Relaxed structures: Ag3Cu7

Films of Ag3Cu7 with (110) faces were cut to different thicknesses. Each has the bulk's composition, and bare surfaces. Indices refer to the conventional cell of the ordered crystal (Pmmm). On the tetragonal axes of the simpler crystal in which Cu and Ag aren't told apart, (110) is of the type {110}. The in-plane lattice was held at the bulk's, and all atoms relaxed.

Ag3Cu7 (Pmmm), relaxed in PBEsol:
{"group": "Pmmm", "cell": {"a": 2.835, "b": 2.88, "c": 15.865}, "sites": [["Ag", "1h", 0.5, 0.5, 0.5], ["Ag", "2q", 0, 0, 0.3716], ["Cu", "1a", 0, 0, 0], ["Cu", "2q", 0, 0, 0.1749], ["Cu", "2t", 0.5, 0.5, 0.0875], ["Cu", "2t", 0.5, 0.5, 0.2622]]}

The (110) surface of Ag3Cu7 (Pmmm), 4.0 Å film, relaxed in r2SCAN (doubtful: the cells may differ in a second way, such as a distortion that only some of them made, so their differences needn't come from the stated change):
20
Lattice="15.9144 0 0 0 4.0775 0 0 0 15.0199" pbc="T T F"
Cu 0 2.078 6.19
Cu 2.587 2.078 6.225
Cu 13.327 2.078 6.225
Ag 5.771 2.078 6.506
Ag 10.143 2.078 6.506
Ag 7.957 0.039 6.579
Cu 1.287 0.039 6.698
Cu 3.886 0.039 6.726
Cu 12.028 0.039 6.726
Cu 14.628 0.039 6.698
Cu 1.287 2.078 8.322
Cu 3.886 2.078 8.293
Cu 12.028 2.078 8.293
Cu 14.628 2.078 8.322
Ag 7.957 2.078 8.441
Ag 5.771 0.039 8.513
Ag 10.143 0.039 8.513
Cu 0 0.039 8.83
Cu 2.587 0.039 8.795
Cu 13.327 0.039 8.795

The (110) surface of Ag3Cu7 (Pmmm), 4.0 Å film, relaxed in PBEsol (doubtful: the cells may differ in a second way, such as a distortion that only some of them made, so their differences needn't come from the stated change):
20
Lattice="15.8803 0 0 0 4.0392 0 0 0 15.0199" pbc="T T F"
Cu 0 2.058 6.192
Cu 2.593 2.058 6.236
Cu 13.287 2.058 6.236
Ag 5.783 2.058 6.523
Ag 10.098 2.058 6.523
Ag 7.94 0.039 6.586
Cu 1.288 0.039 6.701
Cu 3.904 0.039 6.726
Cu 11.977 0.039 6.726
Cu 14.592 0.039 6.701
Cu 1.288 2.058 8.319
Cu 3.904 2.058 8.293
Cu 11.977 2.058 8.293
Cu 14.592 2.058 8.319
Ag 7.94 2.058 8.434
Ag 5.783 0.039 8.497
Ag 10.098 0.039 8.497
Cu 0 0.039 8.828
Cu 2.593 0.039 8.784
Cu 13.287 0.039 8.784

The (110) surface of Ag3Cu7 (Pmmm), 6.1 Å film, relaxed in r2SCAN (doubtful: the cells may differ in a second way, such as a distortion that only some of them made, so their differences needn't come from the stated change):
30
Lattice="15.9144 0 0 0 4.0775 0 0 0 17.0398" pbc="T T F"
Cu 1.379 0.037 6.499
Ag 7.957 0.048 6.488
Cu 14.536 0.037 6.499
Cu 0 2.075 6.5
Cu 2.744 2.077 6.531
Ag 5.826 2.083 6.463
Ag 10.089 2.083 6.463
Cu 13.17 2.077 6.531
Cu 4.094 0.04 6.583
Cu 11.821 0.04 6.583
Cu 0 0.052 8.52
Cu 2.719 0.052 8.52
Ag 5.929 0.052 8.52
Ag 9.986 0.052 8.52
Cu 13.195 0.052 8.52
Cu 1.363 2.091 8.52
Cu 4.156 2.091 8.52
Ag 7.957 2.091 8.52
Cu 11.758 2.091 8.52
Cu 14.552 2.091 8.52
Cu 1.379 0.067 10.541
Cu 4.094 0.065 10.457
Cu 11.821 0.065 10.457
Cu 14.536 0.067 10.541
Cu 0 2.107 10.539
Cu 2.744 2.105 10.509
Cu 13.17 2.105 10.509
Ag 7.957 0.056 10.551
Ag 5.826 2.098 10.577
Ag 10.089 2.098 10.577

The (110) surface of Ag3Cu7 (Pmmm), 6.1 Å film, relaxed in PBEsol (doubtful: the cells may differ in a second way, such as a distortion that only some of them made, so their differences needn't come from the stated change):
30
Lattice="15.8803 0 0 0 4.0392 0 0 0 17.0398" pbc="T T F"
Cu 1.386 0.034 6.512
Ag 7.94 0.046 6.507
Cu 14.494 0.034 6.512
Cu 0 2.053 6.512
Cu 2.763 2.055 6.548
Ag 5.856 2.063 6.489
Ag 10.025 2.063 6.489
Cu 13.117 2.055 6.548
Cu 4.13 0.038 6.598
Cu 11.75 0.038 6.598
Cu 0 0.052 8.52
Cu 2.736 0.052 8.52
Ag 5.942 0.052 8.52
Ag 9.938 0.052 8.52
Cu 13.144 0.052 8.52
Cu 1.368 2.071 8.52
Cu 4.185 2.071 8.52
Ag 7.94 2.071 8.52
Cu 11.696 2.071 8.52
Cu 14.512 2.071 8.52
Cu 4.13 0.066 10.442
Cu 11.75 0.066 10.442
Cu 1.386 0.069 10.528
Ag 7.94 0.057 10.533
Cu 14.494 0.069 10.528
Cu 0 2.089 10.527
Cu 2.763 2.087 10.492
Cu 13.117 2.087 10.492
Ag 5.856 2.079 10.551
Ag 10.025 2.079 10.551

The (110) surface of Ag3Cu7 (Pmmm), 8.1 Å film, relaxed in r2SCAN (doubtful: the cells may differ in a second way, such as a distortion that only some of them made, so their differences needn't come from the stated change):
40
Lattice="15.9144 0 0 0 4.0775 0 0 0 19.0597" pbc="T T F"
Cu 0 2.104 6.266
Cu 2.709 2.104 6.348
Cu 13.206 2.104 6.348
Ag 5.8 2.104 6.446
Ag 10.115 2.104 6.446
Ag 7.957 0.065 6.498
Cu 1.342 0.065 6.59
Cu 14.572 0.065 6.59
Cu 3.996 0.065 6.666
Cu 11.918 0.065 6.666
Cu 1.329 2.104 8.304
Cu 14.586 2.104 8.304
Cu 4.083 2.104 8.414
Cu 11.832 2.104 8.414
Ag 5.874 0.065 8.518
Ag 10.041 0.065 8.518
Ag 7.957 2.104 8.474
Cu 0 0.065 8.679
Cu 2.662 0.065 8.687
Cu 13.252 0.065 8.687
Cu 0 2.104 10.381
Cu 2.662 2.104 10.373
Cu 13.252 2.104 10.373
Ag 5.874 2.104 10.541
Ag 10.041 2.104 10.541
Cu 4.083 0.065 10.646
Ag 7.957 0.065 10.585
Cu 11.832 0.065 10.646
Cu 1.329 0.065 10.755
Cu 14.586 0.065 10.755
Cu 3.996 2.104 12.394
Cu 11.918 2.104 12.394
Cu 1.342 2.104 12.47
Cu 14.572 2.104 12.47
Ag 5.8 0.065 12.613
Ag 10.115 0.065 12.613
Ag 7.957 2.104 12.561
Cu 2.709 0.065 12.711
Cu 13.206 0.065 12.711
Cu 0 0.065 12.794

The (110) surface of Ag3Cu7 (Pmmm), 8.1 Å film, relaxed in PBEsol (doubtful: the cells may differ in a second way, such as a distortion that only some of them made, so their differences needn't come from the stated change):
40
Lattice="15.8803 0 0 0 4.0392 0 0 0 19.0597" pbc="T T F"
Cu 0 2.084 6.314
Cu 2.733 2.084 6.398
Cu 13.147 2.084 6.398
Ag 7.94 0.065 6.528
Ag 5.824 2.084 6.485
Ag 10.056 2.084 6.485
Cu 1.357 0.065 6.606
Cu 14.523 0.065 6.606
Cu 4.041 0.065 6.682
Cu 11.839 0.065 6.682
Cu 1.338 2.084 8.337
Cu 14.542 2.084 8.337
Cu 4.121 2.084 8.443
Cu 11.759 2.084 8.443
Ag 5.895 0.065 8.528
Ag 9.985 0.065 8.528
Ag 7.94 2.084 8.486
Cu 0 0.065 8.665
Cu 2.686 0.065 8.675
Cu 13.194 0.065 8.675
Cu 0 2.084 10.395
Cu 2.686 2.084 10.384
Cu 13.194 2.084 10.384
Ag 5.895 2.084 10.531
Ag 9.985 2.084 10.531
Cu 4.121 0.065 10.616
Ag 7.94 0.065 10.573
Cu 11.759 0.065 10.616
Cu 1.338 0.065 10.722
Cu 14.542 0.065 10.722
Cu 4.041 2.084 12.378
Cu 11.839 2.084 12.378
Cu 1.357 2.084 12.454
Ag 7.94 2.084 12.532
Cu 14.523 2.084 12.454
Ag 5.824 0.064 12.575
Ag 10.056 0.064 12.575
Cu 0 0.064 12.745
Cu 2.733 0.064 12.662
Cu 13.147 0.064 12.662
